Relaxed structures: KAlSbH

Biaxial strain was applied to KAlSbH in the (0001) plane. Positive strain is tensile. Indices refer to the conventional cell of the ordered crystal (R3m). The atoms and the rest of the lattice relaxed, so that the only stress is the imposed one.

KAlSbH (R3m), relaxed in PBEsol+D4 (our DFT code):
{"group": "R3m", "cell": {"a": 4.31, "c": 18.581}, "sites": [["Al", "3a", 0, 0, 0.4803], ["H", "3a", 0, 0, 0.3905], ["K", "3a", 0, 0, 0.0005], ["Sb", "3a", 0, 0, 0.1976]]}

KAlSbH (R3m), relaxed in vdW-DF3-opt1 (Quantum ESPRESSO):
{"group": "R3m", "cell": {"a": 4.322, "c": 18.699}, "sites": [["Al", "3a", 0, 0, 0.4802], ["H", "3a", 0, 0, 0.3911], ["K", "3a", 0, 0, 0.0001], ["Sb", "3a", 0, 0, 0.1974]]}

KAlSbH (R3m), relaxed in WC (SIESTA):
{"group": "R3m", "cell": {"a": 4.35, "c": 18.811}, "sites": [["Al", "3a", 0, 0, 0.5198], ["H", "3a", 0, 0, 0.6094], ["K", "3a", 0, 0, 0.9994], ["Sb", "3a", 0, 0, 0.8026]]}

KAlSbH (R3m), -2% biaxial strain in the (0001) plane, relaxed in r2SCAN (our DFT code):
{"group": "R3m", "cell": {"a": 4.272, "c": 19.222}, "sites": [["Al", "3a", 0, 0, 0.5203], ["H", "3a", 0, 0, 0.6066], ["K", "3a", 0, 0, 0.0004], ["Sb", "3a", 0, 0, 0.8039]]}

KAlSbH (R3m), -2% biaxial strain in the (0001) plane, relaxed in PBEsol (VASP):
{"group": "R3m", "cell": {"a": 4.254, "c": 19.018}, "sites": [["Al", "3a", 0, 0, 0.4794], ["H", "3a", 0, 0, 0.3915], ["K", "3a", 0, 0, 0.0004], ["Sb", "3a", 0, 0, 0.1975]]}

KAlSbH (R3m), -2% biaxial strain in the (0001) plane, relaxed in vdW-DF3-opt1 (Quantum ESPRESSO):
{"group": "R3m", "cell": {"a": 4.236, "c": 18.886}, "sites": [["Al", "3a", 0, 0, 0.4794], ["H", "3a", 0, 0, 0.3911], ["K", "3a", 0, 0, 0.0003], ["Sb", "3a", 0, 0, 0.198]]}

KAlSbH (R3m), -2% biaxial strain in the (0001) plane, relaxed in WC (SIESTA):
{"group": "R3m", "cell": {"a": 4.263, "c": 18.979}, "sites": [["Al", "3a", 0, 0, 0.5207], ["H", "3a", 0, 0, 0.6095], ["K", "3a", 0, 0, 0.9991], ["Sb", "3a", 0, 0, 0.802]]}

KAlSbH (R3m), -1% biaxial strain in the (0001) plane, relaxed in r2SCAN (our DFT code):
{"group": "R3m", "cell": {"a": 4.316, "c": 19.137}, "sites": [["Al", "3a", 0, 0, 0.5199], ["H", "3a", 0, 0, 0.6065], ["K", "3a", 0, 0, 0.0005], ["Sb", "3a", 0, 0, 0.8043]]}

KAlSbH (R3m), -1% biaxial strain in the (0001) plane, relaxed in PBEsol (VASP):
{"group": "R3m", "cell": {"a": 4.298, "c": 18.922}, "sites": [["Al", "3a", 0, 0, 0.5201], ["H", "3a", 0, 0, 0.6085], ["K", "3a", 0, 0, 0.9997], ["Sb", "3a", 0, 0, 0.8028]]}

KAlSbH (R3m), -1% biaxial strain in the (0001) plane, relaxed in vdW-DF3-opt1 (Quantum ESPRESSO):
{"group": "R3m", "cell": {"a": 4.279, "c": 18.79}, "sites": [["Al", "3a", 0, 0, 0.4798], ["H", "3a", 0, 0, 0.3911], ["K", "3a", 0, 0, 0.0002], ["Sb", "3a", 0, 0, 0.1977]]}

KAlSbH (R3m), -1% biaxial strain in the (0001) plane, relaxed in WC (SIESTA):
{"group": "R3m", "cell": {"a": 4.306, "c": 18.891}, "sites": [["Al", "3a", 0, 0, 0.5202], ["H", "3a", 0, 0, 0.6094], ["K", "3a", 0, 0, 0.9992], ["Sb", "3a", 0, 0, 0.8023]]}

KAlSbH (R3m), +1% biaxial strain in the (0001) plane, relaxed in r2SCAN (our DFT code):
{"group": "R3m", "cell": {"a": 4.403, "c": 18.979}, "sites": [["Al", "3a", 0, 0, 0.5192], ["H", "3a", 0, 0, 0.6064], ["K", "3a", 0, 0, 0.0008], ["Sb", "3a", 0, 0, 0.8049]]}

KAlSbH (R3m), +1% biaxial strain in the (0001) plane, relaxed in PBEsol (VASP):
{"group": "R3m", "cell": {"a": 4.384, "c": 18.751}, "sites": [["Al", "3a", 0, 0, 0.4807], ["H", "3a", 0, 0, 0.3916], ["K", "3a", 0, 0, 0], ["Sb", "3a", 0, 0, 0.1966]]}

KAlSbH (R3m), +1% biaxial strain in the (0001) plane, relaxed in vdW-DF3-opt1 (Quantum ESPRESSO):
{"group": "R3m", "cell": {"a": 4.366, "c": 18.614}, "sites": [["Al", "3a", 0, 0, 0.5194], ["H", "3a", 0, 0, 0.6088], ["K", "3a", 0, 0, 0.0001], ["Sb", "3a", 0, 0, 0.8029]]}

KAlSbH (R3m), +1% biaxial strain in the (0001) plane, relaxed in WC (SIESTA):
{"group": "R3m", "cell": {"a": 4.393, "c": 18.731}, "sites": [["Al", "3a", 0, 0, 0.5194], ["H", "3a", 0, 0, 0.6093], ["K", "3a", 0, 0, 0.9995], ["Sb", "3a", 0, 0, 0.8029]]}

KAlSbH (R3m), +2% biaxial strain in the (0001) plane, relaxed in r2SCAN (our DFT code):
{"group": "R3m", "cell": {"a": 4.447, "c": 18.906}, "sites": [["Al", "3a", 0, 0, 0.5188], ["H", "3a", 0, 0, 0.6063], ["K", "3a", 0, 0, 0.001], ["Sb", "3a", 0, 0, 0.8051]]}

KAlSbH (R3m), +2% biaxial strain in the (0001) plane, relaxed in PBEsol (VASP):
{"group": "R3m", "cell": {"a": 4.428, "c": 18.672}, "sites": [["Al", "3a", 0, 0, 0.5189], ["H", "3a", 0, 0, 0.6083], ["K", "3a", 0, 0, 0.0002], ["Sb", "3a", 0, 0, 0.8037]]}

KAlSbH (R3m), +2% biaxial strain in the (0001) plane, relaxed in PBEsol+D4 (our DFT code):
{"group": "R3m", "cell": {"a": 4.396, "c": 18.422}, "sites": [["Al", "3a", 0, 0, 0.4811], ["H", "3a", 0, 0, 0.3906], ["K", "3a", 0, 0, 0], ["Sb", "3a", 0, 0, 0.197]]}

KAlSbH (R3m), +2% biaxial strain in the (0001) plane, relaxed in vdW-DF3-opt1 (Quantum ESPRESSO):
{"group": "R3m", "cell": {"a": 4.409, "c": 18.533}, "sites": [["Al", "3a", 0, 0, 0.481], ["H", "3a", 0, 0, 0.3912], ["K", "3a", 0, 0, 0.9997], ["Sb", "3a", 0, 0, 0.1969]]}

KAlSbH (R3m), +2% biaxial strain in the (0001) plane, relaxed in WC (SIESTA):
{"group": "R3m", "cell": {"a": 4.437, "c": 18.657}, "sites": [["Al", "3a", 0, 0, 0.5191], ["H", "3a", 0, 0, 0.6093], ["K", "3a", 0, 0, 0.9997], ["Sb", "3a", 0, 0, 0.8031]]}

KAlSbH (R3m), +2% biaxial strain in the (0001) plane, other dimensions held, relaxed in r2SCAN (our DFT code):
{"group": "R3m", "cell": {"a": 4.447, "c": 19.056}, "sites": [["Al", "3a", 0, 0, 0.5189], ["H", "3a", 0, 0, 0.6058], ["K", "3a", 0, 0, 0.001], ["Sb", "3a", 0, 0, 0.8054]]}

KAlSbH (R3m), +2% biaxial strain in the (0001) plane, other dimensions held, relaxed in PBEsol (VASP):
{"group": "R3m", "cell": {"a": 4.428, "c": 18.834}, "sites": [["Al", "3a", 0, 0, 0.5191], ["H", "3a", 0, 0, 0.6078], ["K", "3a", 0, 0, 0.0003], ["Sb", "3a", 0, 0, 0.8041]]}

KAlSbH (R3m), +2% biaxial strain in the (0001) plane, other dimensions held, relaxed in vdW-DF3-opt1 (Quantum ESPRESSO):
{"group": "R3m", "cell": {"a": 4.409, "c": 18.699}, "sites": [["Al", "3a", 0, 0, 0.4808], ["H", "3a", 0, 0, 0.3916], ["K", "3a", 0, 0, 0.9998], ["Sb", "3a", 0, 0, 0.1965]]}

KAlSbH (R3m), +2% biaxial strain in the (0001) plane, other dimensions held, relaxed in WC (SIESTA):
{"group": "R3m", "cell": {"a": 4.437, "c": 18.811}, "sites": [["Al", "3a", 0, 0, 0.5192], ["H", "3a", 0, 0, 0.6088], ["K", "3a", 0, 0, 0.9998], ["Sb", "3a", 0, 0, 0.8035]]}
